Relaxed structures: Ga3P2As

In Ga3P2As, one Ga atom in 24 (next to 1 As and 3 P) was replaced by Cd, In or Hg. All runs used one cell of 48 atoms, in which the atoms and the lattice relaxed.

Ga3P2As (P63mc), relaxed in r2SCAN+D3(BJ)-ATM:
{"group": "P6_3mc", "cell": {"a": 3.878, "c": 19.193}, "sites": [["As", "2b", "1/3", "2/3", 0.3757], ["Ga", "2b", "1/3", "2/3", 0.1666], ["Ga", "2b", "1/3", "2/3", 0.5031], ["Ga", "2b", "1/3", "2/3", 0.8301], ["P", "2b", "1/3", "2/3", 0.0433], ["P", "2b", "1/3", "2/3", 0.7072]]}

Cd substituting for Ga (next to 1 As and 3 P) in Ga3P2As (P63mc), 1 in 24, spin-polarized, relaxed in r2SCAN:
{"group": "P3m1", "cell": {"a": 7.796, "c": 19.371}, "sites": [["As", "1a", 0, 0, 0.1304], ["As", "1c", "2/3", "1/3", 0.6234], ["As", "3d", 0.0013, 0.5006, 0.1237], ["As", "3d", 0.1663, 0.3325, 0.6239], ["Cd", "1a", 0, 0, 0.9983], ["Ga", "1a", 0, 0, 0.3335], ["Ga", "1a", 0, 0, 0.6713], ["Ga", "1c", "2/3", "1/3", 0.1697], ["Ga", "1c", "2/3", "1/3", 0.4971], ["Ga", "1c", "2/3", "1/3", 0.8334], ["Ga", "3d", 0.0033, 0.5017, 0.9956], ["Ga", "3d", 0.1664, 0.3327, 0.4971], ["Ga", "3d", 0.1671, 0.3342, 0.1725], ["Ga", "3d", 0.1686, 0.3373, 0.8325], ["Ga", "3d", 0.5003, 0.0006, 0.3347], ["Ga", "3d", 0.5003, 0.0007, 0.6693], ["P", "1a", 0, 0, 0.4565], ["P", "1a", 0, 0, 0.7932], ["P", "1c", "2/3", "1/3", 0.2928], ["P", "1c", "2/3", "1/3", 0.9565], ["P", "3d", 0.1677, 0.3354, 0.2945], ["P", "3d", 0.1732, 0.3463, 0.9533], ["P", "3d", 0.5001, 0.0003, 0.4573], ["P", "3d", 0.5007, 0.0014, 0.7909]]}

Cd substituting for Ga (next to 1 As and 3 P) in Ga3P2As (P63mc), 1 in 24, spin-polarized, relaxed in PBEsol:
{"group": "P3m1", "cell": {"a": 7.776, "c": 19.323}, "sites": [["As", "1a", 0, 0, 0.1297], ["As", "1c", "2/3", "1/3", 0.6233], ["As", "3d", 0.0015, 0.5007, 0.1234], ["As", "3d", 0.1662, 0.3324, 0.6238], ["Cd", "1a", 0, 0, 0.9979], ["Ga", "1a", 0, 0, 0.3333], ["Ga", "1a", 0, 0, 0.6718], ["Ga", "1c", "2/3", "1/3", 0.1696], ["Ga", "1c", "2/3", "1/3", 0.4968], ["Ga", "1c", "2/3", "1/3", 0.8337], ["Ga", "3d", 0.0038, 0.5019, 0.9951], ["Ga", "3d", 0.1663, 0.3326, 0.4969], ["Ga", "3d", 0.1671, 0.3341, 0.1726], ["Ga", "3d", 0.1686, 0.3371, 0.8328], ["Ga", "3d", 0.5003, 0.0006, 0.6698], ["Ga", "3d", 0.5004, 0.0008, 0.3346], ["P", "1a", 0, 0, 0.4563], ["P", "1a", 0, 0, 0.7936], ["P", "1c", "2/3", "1/3", 0.2928], ["P", "1c", "2/3", "1/3", 0.9567], ["P", "3d", 0.1677, 0.3354, 0.2946], ["P", "3d", 0.1722, 0.3444, 0.9536], ["P", "3d", 0.5001, 0.0003, 0.4572], ["P", "3d", 0.5007, 0.0014, 0.7913]]}

Cd substituting for Ga (next to 1 As and 3 P) in Ga3P2As (P63mc), 1 in 24, spin-polarized, relaxed in r2SCAN+D3(BJ)-ATM:
{"group": "P3m1", "cell": {"a": 7.767, "c": 19.305}, "sites": [["As", "1a", 0, 0, 0.1304], ["As", "1c", "2/3", "1/3", 0.6233], ["As", "3d", 0.0013, 0.5007, 0.1236], ["As", "3d", 0.1663, 0.3325, 0.6239], ["Cd", "1a", 0, 0, 0.9984], ["Ga", "1a", 0, 0, 0.3334], ["Ga", "1a", 0, 0, 0.6714], ["Ga", "1c", "2/3", "1/3", 0.1697], ["Ga", "1c", "2/3", "1/3", 0.497], ["Ga", "1c", "2/3", "1/3", 0.8335], ["Ga", "3d", 0.0034, 0.5017, 0.9955], ["Ga", "3d", 0.1663, 0.3327, 0.497], ["Ga", "3d", 0.1671, 0.3343, 0.1725], ["Ga", "3d", 0.1686, 0.3372, 0.8325], ["Ga", "3d", 0.5003, 0.0007, 0.6694], ["Ga", "3d", 0.5003, 0.0007, 0.3347], ["P", "1a", 0, 0, 0.4564], ["P", "1a", 0, 0, 0.7933], ["P", "1c", "2/3", "1/3", 0.2928], ["P", "1c", "2/3", "1/3", 0.9566], ["P", "3d", 0.1677, 0.3354, 0.2946], ["P", "3d", 0.173, 0.3461, 0.9533], ["P", "3d", 0.5001, 0.0003, 0.4573], ["P", "3d", 0.5007, 0.0014, 0.791]]}

In substituting for Ga (next to 1 As and 3 P) in Ga3P2As (P63mc), 1 in 24, relaxed in r2SCAN:
{"group": "P3m1", "cell": {"a": 7.813, "c": 19.326}, "sites": [["As", "1a", 0, 0, 0.1322], ["As", "1c", "2/3", "1/3", 0.6237], ["As", "3d", 0.0001, 0.5001, 0.1243], ["As", "3d", 0.1664, 0.3328, 0.6241], ["Ga", "1a", 0, 0, 0.3334], ["Ga", "1a", 0, 0, 0.67], ["Ga", "1c", "2/3", "1/3", 0.1701], ["Ga", "1c", "2/3", "1/3", 0.497], ["Ga", "1c", "2/3", "1/3", 0.8329], ["Ga", "3d", 0.001, 0.5005, 0.9965], ["Ga", "3d", 0.1664, 0.3329, 0.497], ["Ga", "3d", 0.1679, 0.3358, 0.8315], ["Ga", "3d", 0.1685, 0.3369, 0.1718], ["Ga", "3d", 0.5002, 0.0004, 0.3344], ["Ga", "3d", 0.5002, 0.0004, 0.6688], ["In", "1a", 0, 0, 0.9983], ["P", "1a", 0, 0, 0.4566], ["P", "1a", 0, 0, 0.7929], ["P", "1c", "2/3", "1/3", 0.2931], ["P", "1c", "2/3", "1/3", 0.9565], ["P", "3d", 0.1675, 0.3349, 0.2942], ["P", "3d", 0.1738, 0.3476, 0.9539], ["P", "3d", 0.5001, 0.0002, 0.4572], ["P", "3d", 0.5006, 0.0011, 0.7913]]}

In substituting for Ga (next to 1 As and 3 P) in Ga3P2As (P63mc), 1 in 24, relaxed in PBEsol:
{"group": "P3m1", "cell": {"a": 7.795, "c": 19.274}, "sites": [["As", "1a", 0, 0, 0.1321], ["As", "1c", "2/3", "1/3", 0.6237], ["As", "3d", 0.1664, 0.3327, 0.6241], ["As", "3d", 0.5, 0, 0.1243], ["Ga", "1a", 0, 0, 0.3332], ["Ga", "1a", 0, 0, 0.6702], ["Ga", "1c", "2/3", "1/3", 0.1703], ["Ga", "1c", "2/3", "1/3", 0.4968], ["Ga", "1c", "2/3", "1/3", 0.833], ["Ga", "3d", 0.0007, 0.5004, 0.9964], ["Ga", "3d", 0.1664, 0.3328, 0.4968], ["Ga", "3d", 0.1679, 0.3357, 0.8314], ["Ga", "3d", 0.1686, 0.3372, 0.1718], ["Ga", "3d", 0.5002, 0.0004, 0.6689], ["Ga", "3d", 0.5002, 0.0004, 0.3344], ["In", "1a", 0, 0, 0.9983], ["P", "1a", 0, 0, 0.4564], ["P", "1a", 0, 0, 0.7931], ["P", "1c", "2/3", "1/3", 0.2933], ["P", "1c", "2/3", "1/3", 0.9565], ["P", "3d", 0.1675, 0.335, 0.2943], ["P", "3d", 0.1737, 0.3475, 0.9539], ["P", "3d", 0.5001, 0.0001, 0.4573], ["P", "3d", 0.5006, 0.0012, 0.7914]]}

In substituting for Ga (next to 1 As and 3 P) in Ga3P2As (P63mc), 1 in 24, relaxed in r2SCAN+D3(BJ)-ATM:
{"group": "P3m1", "cell": {"a": 7.784, "c": 19.258}, "sites": [["As", "1a", 0, 0, 0.1322], ["As", "1c", "2/3", "1/3", 0.6237], ["As", "3d", 0.0001, 0.5, 0.1243], ["As", "3d", 0.1664, 0.3328, 0.6241], ["Ga", "1a", 0, 0, 0.3333], ["Ga", "1a", 0, 0, 0.67], ["Ga", "1c", "2/3", "1/3", 0.1701], ["Ga", "1c", "2/3", "1/3", 0.4969], ["Ga", "1c", "2/3", "1/3", 0.833], ["Ga", "3d", 0.0009, 0.5004, 0.9965], ["Ga", "3d", 0.1664, 0.3328, 0.4969], ["Ga", "3d", 0.1679, 0.3358, 0.8315], ["Ga", "3d", 0.1685, 0.337, 0.1718], ["Ga", "3d", 0.5002, 0.0004, 0.6689], ["Ga", "3d", 0.5002, 0.0004, 0.3344], ["In", "1a", 0, 0, 0.9984], ["P", "1a", 0, 0, 0.4565], ["P", "1a", 0, 0, 0.7929], ["P", "1c", "2/3", "1/3", 0.2932], ["P", "1c", "2/3", "1/3", 0.9565], ["P", "3d", 0.1675, 0.335, 0.2942], ["P", "3d", 0.1738, 0.3476, 0.9538], ["P", "3d", 0.5001, 0.0002, 0.4573], ["P", "3d", 0.5006, 0.0012, 0.7913]]}

Hg substituting for Ga (next to 1 As and 3 P) in Ga3P2As (P63mc), 1 in 24, spin-polarized, relaxed in r2SCAN:
{"group": "P3m1", "cell": {"a": 7.795, "c": 19.366}, "sites": [["As", "1a", 0, 0, 0.1307], ["As", "1c", "2/3", "1/3", 0.6234], ["As", "3d", 0.0009, 0.5005, 0.1239], ["As", "3d", 0.1662, 0.3325, 0.624], ["Ga", "1a", 0, 0, 0.3335], ["Ga", "1a", 0, 0, 0.671], ["Ga", "1c", "2/3", "1/3", 0.1699], ["Ga", "1c", "2/3", "1/3", 0.4971], ["Ga", "1c", "2/3", "1/3", 0.833], ["Ga", "3d", 0.0021, 0.5011, 0.9961], ["Ga", "3d", 0.1663, 0.3327, 0.4971], ["Ga", "3d", 0.1675, 0.3349, 0.1724], ["Ga", "3d", 0.1686, 0.3372, 0.8321], ["Ga", "3d", 0.5003, 0.0006, 0.3347], ["Ga", "3d", 0.5003, 0.0006, 0.669], ["Hg", "1a", 0, 0, 0.9988], ["P", "1a", 0, 0, 0.4565], ["P", "1a", 0, 0, 0.7932], ["P", "1c", "2/3", "1/3", 0.2929], ["P", "1c", "2/3", "1/3", 0.9563], ["P", "3d", 0.1677, 0.3354, 0.2945], ["P", "3d", 0.1733, 0.3466, 0.9532], ["P", "3d", 0.5001, 0.0002, 0.4573], ["P", "3d", 0.5007, 0.0014, 0.7908]]}

Hg substituting for Ga (next to 1 As and 3 P) in Ga3P2As (P63mc), 1 in 24, spin-polarized, relaxed in PBEsol:
{"group": "P3m1", "cell": {"a": 7.776, "c": 19.316}, "sites": [["As", "1a", 0, 0, 0.1298], ["As", "1c", "2/3", "1/3", 0.6233], ["As", "3d", 0.0011, 0.5005, 0.1237], ["As", "3d", 0.1662, 0.3323, 0.6239], ["Ga", "1a", 0, 0, 0.3334], ["Ga", "1a", 0, 0, 0.6715], ["Ga", "1c", "2/3", "1/3", 0.1699], ["Ga", "1c", "2/3", "1/3", 0.4969], ["Ga", "1c", "2/3", "1/3", 0.8333], ["Ga", "3d", 0.0026, 0.5013, 0.9958], ["Ga", "3d", 0.1663, 0.3326, 0.497], ["Ga", "3d", 0.1673, 0.3347, 0.1725], ["Ga", "3d", 0.1686, 0.3372, 0.8324], ["Ga", "3d", 0.5003, 0.0006, 0.6693], ["Ga", "3d", 0.5004, 0.0007, 0.3347], ["Hg", "1a", 0, 0, 0.9979], ["P", "1a", 0, 0, 0.4563], ["P", "1a", 0, 0, 0.7936], ["P", "1c", "2/3", "1/3", 0.2929], ["P", "1c", "2/3", "1/3", 0.9565], ["P", "3d", 0.1677, 0.3354, 0.2946], ["P", "3d", 0.1726, 0.3451, 0.9535], ["P", "3d", 0.5001, 0.0002, 0.4573], ["P", "3d", 0.5007, 0.0014, 0.7911]]}

Hg substituting for Ga (next to 1 As and 3 P) in Ga3P2As (P63mc), 1 in 24, spin-polarized, relaxed in r2SCAN+D3(BJ)-ATM:
{"group": "P3m1", "cell": {"a": 7.766, "c": 19.3}, "sites": [["As", "1a", 0, 0, 0.1307], ["As", "1c", "2/3", "1/3", 0.6233], ["As", "3d", 0.0009, 0.5005, 0.1238], ["As", "3d", 0.1662, 0.3324, 0.6239], ["Ga", "1a", 0, 0, 0.3335], ["Ga", "1a", 0, 0, 0.6711], ["Ga", "1c", "2/3", "1/3", 0.1699], ["Ga", "1c", "2/3", "1/3", 0.497], ["Ga", "1c", "2/3", "1/3", 0.8331], ["Ga", "3d", 0.0021, 0.501, 0.9961], ["Ga", "3d", 0.1663, 0.3327, 0.4971], ["Ga", "3d", 0.1675, 0.3351, 0.1724], ["Ga", "3d", 0.1686, 0.3371, 0.8322], ["Ga", "3d", 0.5003, 0.0006, 0.6691], ["Ga", "3d", 0.5003, 0.0006, 0.3347], ["Hg", "1a", 0, 0, 0.9988], ["P", "1a", 0, 0, 0.4564], ["P", "1a", 0, 0, 0.7933], ["P", "1c", "2/3", "1/3", 0.2929], ["P", "1c", "2/3", "1/3", 0.9563], ["P", "3d", 0.1677, 0.3354, 0.2945], ["P", "3d", 0.1732, 0.3465, 0.9533], ["P", "3d", 0.5001, 0.0002, 0.4573], ["P", "3d", 0.5007, 0.0014, 0.7908]]}
